Orthorhombic La2Cu5PdNi4 from first principles

This crystal was derived from LaIr3Ni2 (P6/mmm) by replacing Ir by Pd, then replacing 83.3% of the Pd by Cu in an ordered pattern.

Method
r2SCAN: meta-GGA DFT (VASP), gave the structure
PBEsol: plane-wave DFT (VASP), relaxed for itself
MACE-MPA-0: machine-learned potential, relaxed for itself

Computing times, on virtual CPUs of a shared AMD EPYC server
Method | k-points | One run
r2SCAN (VASP) | 7×7×4 | 5.4 min on 16 CPUs
PBEsol (VASP) | 7×7×4 | 1.9 min on 12 CPUs
MACE-MPA-0 | n/a | under 1 s on 1 CPU
One run is the wall time to compute the 12-atom cell from scratch, at fixed geometry with those k-points, plus any analysis of its bands, orbitals and charges, which differs between methods.

The properties listed below are for a state with no moment on Ni. The density of states is a broadened average over interpolated bands, and can be 20% or more from the value at the Fermi level itself.

Structure
Orthorhombic, Cmmm (No. 65), with a = 4.956 Å, b = 8.920 Å, c = 8.161 Å
Ni 8n (0, 0.324, 0.254)
La 4k (0, 0, 0.247)
Cu 4f (1/4, 1/4, 1/2), 4e (1/4, 1/4, 0), 2c (0, 1/2, 1/2)
Pd 2b (0, 1/2, 0)

Properties
Property | Method and value
Formation energy (eV/atom) | r2SCAN gives −0.276, PBEsol gives −0.284, MACE-MPA-0 gives −0.293
Volume per atom (Å³) | r2SCAN gives 15.03, PBEsol gives 14.70, MACE-MPA-0 gives 15.63
Bulk modulus (GPa) | MACE-MPA-0 gives 109
Density of states within 0.4 eV of E_F (states/eV per atom) | r2SCAN gives 0.48, PBEsol gives 0.52

It has no band gap in r2SCAN.

Stability
At 0 K, MACE-MPA-0 finds no imaginary vibration in a supercell of 48 atoms. Its r2SCAN energy of mixing from LaPd3Ni2 and LaCu3Ni2 in the P6/mmm structure is −24 meV/atom.